Ca2GaAl (Cmcm)

The starting structure is a calculated one from the Alexandria database (agm005623315).

We optimised the atoms and lattice with plane-wave r2SCAN in our DFT code, keeping the symmetry. For comparison we relaxed it with the hybrid HSE06 (our DFT code) and PBEsol (our DFT code).

Computing times, on virtual CPUs of a shared AMD EPYC server
Method | k-points | One run
r2SCAN (our DFT code) | 6×6×7 | 81 s on 1 CPU
PBEsol (our DFT code) | 6×6×7 | 50 s on 1 CPU
MS-B86bl (VASP) | 6×6×7 | not given
r2SCAN+D3(BJ)-ATM (our DFT code) | 6×6×7 | 48 s on 1 CPU
HSE12s (our DFT code) | 5×5×6 | 46 s on 4 CPUs
HSE06 (our DFT code) | 5×5×6 | 44 s on 4 CPUs
One run is the wall time to compute the 8-atom cell from scratch, at fixed geometry with those k-points, plus any analysis of its bands, orbitals and charges, which differs between methods.

The resistivity is only the part that phonons cause in a perfect, ordered crystal, by the Boltzmann equation with harmonic phonons and no thermal expansion. In tests, half of 74 compounds measured 1.1 to 2 times r2SCAN's value, or 1.2 to 2.1 times PBEsol's, in part from their defects. A quarter measured more, carbides often several times as much, and a few about a third less than was computed. The mean over directions is the inverse of the mean conductivity, and is near a polycrystal's value. HSE06 tends to make a metal's bands too wide and its moments too large, so a GGA is often nearer to measurement. The density of states is a broadened average over interpolated bands, and can be 20% or more from the value at the Fermi level itself.

{"space_group": "Cmcm (No. 63)", "abc_angstrom": [9.254, 7.665, 5.541], "angles": [90, 90, 90], "sites": [["Al", "4a", 0, 0, 0], ["Ca", "8g", 0.1804, 0.3504, 0.25], ["Ga", "4c", 0, 0.6993, 0.25]]}

At 0 K, r2SCAN finds no imaginary vibration in a supercell of 64 atoms.

Formation energy (eV/atom): r2SCAN gives −0.406, HSE06 gives −0.351, PBEsol gives −0.373
Volume per atom (Å³): r2SCAN gives 24.57, HSE06 gives 25.10, PBEsol gives 23.98
Resistivity from phonons at 300 K (mean over directions), in μΩ cm: r2SCAN gives 35.1, PBEsol gives 32.6
Bulk modulus (GPa): PBEsol gives 44
Density of states at E_F (states/eV per atom): r2SCAN gives 0.57, HSE06 gives 0.43, PBEsol gives 0.66
Shear modulus (GPa): PBEsol gives 30

It has no band gap in r2SCAN. It has none in HSE12s or HSE06 either.